Relaxed structures: CuAlO2

Biaxial strain was applied to CuAlO2 in the (10-10) plane. Positive strain is tensile. The atoms and the rest of the lattice relaxed, so that the only stress is the imposed one.

CuAlO2 (R-3m), relaxed in LDA (our DFT code):
{"group": "R-3m", "cell": {"a": 2.818, "c": 16.72}, "sites": [["Al", "3b", 0, 0, 0.5], ["Cu", "3a", 0, 0, 0], ["O", "6c", 0, 0, 0.1093]]}

CuAlO2 (R-3m), relaxed in r2SCAN-L (VASP):
{"group": "R-3m", "cell": {"a": 2.848, "c": 17.015}, "sites": [["Al", "3b", 0, 0, 0.5], ["Cu", "3a", 0, 0, 0], ["O", "6c", 0, 0, 0.1101]]}

CuAlO2 (R-3m), +1% biaxial strain in the (10-10) plane, relaxed in LDA (our DFT code):
{"group": "C2/m", "cell": {"a": 4.853, "b": 2.846, "c": 5.858, "beta": 106.07}, "sites": [["Al", "2d", 0, 0.5, 0.5], ["Cu", "2a", 0, 0, 0], ["O", "4i", 0.109, 0, 0.3279]]}

CuAlO2 (R-3m), +1% biaxial strain in the (10-10) plane, relaxed in r2SCAN+rVV10 (our DFT code):
{"group": "C2/m", "cell": {"a": 4.886, "b": 2.864, "c": 5.926, "beta": 105.99}, "sites": [["Al", "2d", 0, 0.5, 0.5], ["Cu", "2a", 0, 0, 0], ["O", "4i", 0.1096, 0, 0.3292]]}

CuAlO2 (R-3m), +1% biaxial strain in the (10-10) plane, relaxed in r2SCAN-L (VASP):
{"group": "C2/m", "cell": {"a": 4.908, "b": 2.877, "c": 5.958, "beta": 105.96}, "sites": [["Al", "2d", 0, 0.5, 0.5], ["Cu", "2a", 0, 0, 0], ["O", "4i", 0.1101, 0, 0.3305]]}

CuAlO2 (R-3m), +2% biaxial strain in the (10-10) plane, relaxed in r2SCAN (our DFT code):
{"group": "C2/m", "cell": {"a": 4.877, "b": 2.902, "c": 5.988, "beta": 105.86}, "sites": [["Al", "2d", 0, 0.5, 0.5], ["Cu", "2a", 0, 0, 0], ["O", "4i", 0.1097, 0, 0.3296]]}

CuAlO2 (R-3m), +2% biaxial strain in the (10-10) plane, relaxed in PBEsol (VASP):
{"group": "C2/m", "cell": {"a": 4.884, "b": 2.908, "c": 5.983, "beta": 105.88}, "sites": [["Al", "2d", 0, 0.5, 0.5], ["Cu", "2a", 0, 0, 0], ["O", "4i", 0.1091, 0, 0.3289]]}

CuAlO2 (R-3m), +2% biaxial strain in the (10-10) plane, relaxed in LDA (our DFT code):
{"group": "C2/m", "cell": {"a": 4.827, "b": 2.874, "c": 5.91, "beta": 105.87}, "sites": [["Al", "2d", 0, 0.5, 0.5], ["Cu", "2a", 0, 0, 0], ["O", "4i", 0.1087, 0, 0.3279]]}

CuAlO2 (R-3m), +2% biaxial strain in the (10-10) plane, relaxed in r2SCAN+rVV10 (our DFT code):
{"group": "C2/m", "cell": {"a": 4.862, "b": 2.893, "c": 5.979, "beta": 105.81}, "sites": [["Al", "2d", 0, 0.5, 0.5], ["Cu", "2a", 0, 0, 0], ["O", "4i", 0.1095, 0, 0.3293]]}

CuAlO2 (R-3m), +2% biaxial strain in the (10-10) plane, relaxed in r2SCAN-L (VASP):
{"group": "C2/m", "cell": {"a": 4.885, "b": 2.905, "c": 6.012, "beta": 105.79}, "sites": [["Al", "2d", 0, 0.5, 0.5], ["Cu", "2a", 0, 0, 0], ["O", "4i", 0.11, 0, 0.3306]]}

CuAlO2 (R-3m), +3% biaxial strain in the (10-10) plane, relaxed in r2SCAN (our DFT code):
{"group": "C2/m", "cell": {"a": 4.854, "b": 2.93, "c": 6.042, "beta": 105.69}, "sites": [["Al", "2d", 0, 0.5, 0.5], ["Cu", "2a", 0, 0, 0], ["O", "4i", 0.1097, 0, 0.3298]]}

CuAlO2 (R-3m), +3% biaxial strain in the (10-10) plane, relaxed in PBEsol (VASP):
{"group": "C2/m", "cell": {"a": 4.859, "b": 2.936, "c": 6.037, "beta": 105.71}, "sites": [["Al", "2d", 0, 0.5, 0.5], ["Cu", "2a", 0, 0, 0], ["O", "4i", 0.1089, 0, 0.329]]}

CuAlO2 (R-3m), +3% biaxial strain in the (10-10) plane, relaxed in LDA (our DFT code):
{"group": "C2/m", "cell": {"a": 4.801, "b": 2.903, "c": 5.962, "beta": 105.67}, "sites": [["Al", "2d", 0, 0.5, 0.5], ["Cu", "2a", 0, 0, 0], ["O", "4i", 0.1086, 0, 0.3279]]}

CuAlO2 (R-3m), +3% biaxial strain in the (10-10) plane, relaxed in r2SCAN+rVV10 (our DFT code):
{"group": "C2/m", "cell": {"a": 4.838, "b": 2.921, "c": 6.033, "beta": 105.64}, "sites": [["Al", "2d", 0, 0.5, 0.5], ["Cu", "2a", 0, 0, 0], ["O", "4i", 0.1095, 0, 0.3295]]}

CuAlO2 (R-3m), +3% biaxial strain in the (10-10) plane, relaxed in r2SCAN-L (VASP):
{"group": "C2/m", "cell": {"a": 4.862, "b": 2.934, "c": 6.067, "beta": 105.65}, "sites": [["Al", "2d", 0, 0.5, 0.5], ["Cu", "2a", 0, 0, 0], ["O", "4i", 0.1099, 0, 0.3309]]}

CuAlO2 (R-3m), +3% biaxial strain in the (10-10) plane, other dimensions held, relaxed in r2SCAN (our DFT code):
{"group": "C2/m", "cell": {"a": 4.928, "b": 2.93, "c": 6.044, "beta": 105.77}, "sites": [["Al", "2d", 0, 0.5, 0.5], ["Cu", "2a", 0, 0, 0], ["O", "4i", 0.1106, 0, 0.3304]]}

CuAlO2 (R-3m), +3% biaxial strain in the (10-10) plane, other dimensions held, relaxed in PBEsol (VASP):
{"group": "C2/m", "cell": {"a": 4.937, "b": 2.936, "c": 6.04, "beta": 105.81}, "sites": [["Al", "2d", 0, 0.5, 0.5], ["Cu", "2a", 0, 0, 0], ["O", "4i", 0.11, 0, 0.3296]]}

CuAlO2 (R-3m), +3% biaxial strain in the (10-10) plane, other dimensions held, relaxed in LDA (our DFT code):
{"group": "C2/m", "cell": {"a": 4.881, "b": 2.903, "c": 5.967, "beta": 105.82}, "sites": [["Al", "2d", 0, 0.5, 0.5], ["Cu", "2a", 0, 0, 0], ["O", "4i", 0.1095, 0, 0.3285]]}

CuAlO2 (R-3m), +3% biaxial strain in the (10-10) plane, other dimensions held, relaxed in r2SCAN+rVV10 (our DFT code):
{"group": "C2/m", "cell": {"a": 4.912, "b": 2.921, "c": 6.035, "beta": 105.74}, "sites": [["Al", "2d", 0, 0.5, 0.5], ["Cu", "2a", 0, 0, 0], ["O", "4i", 0.1103, 0, 0.33]]}

CuAlO2 (R-3m), +3% biaxial strain in the (10-10) plane, other dimensions held, relaxed in r2SCAN-L (VASP):
{"group": "C2/m", "cell": {"a": 4.933, "b": 2.934, "c": 6.069, "beta": 105.72}, "sites": [["Al", "2d", 0, 0.5, 0.5], ["Cu", "2a", 0, 0, 0], ["O", "4i", 0.1108, 0, 0.3314]]}
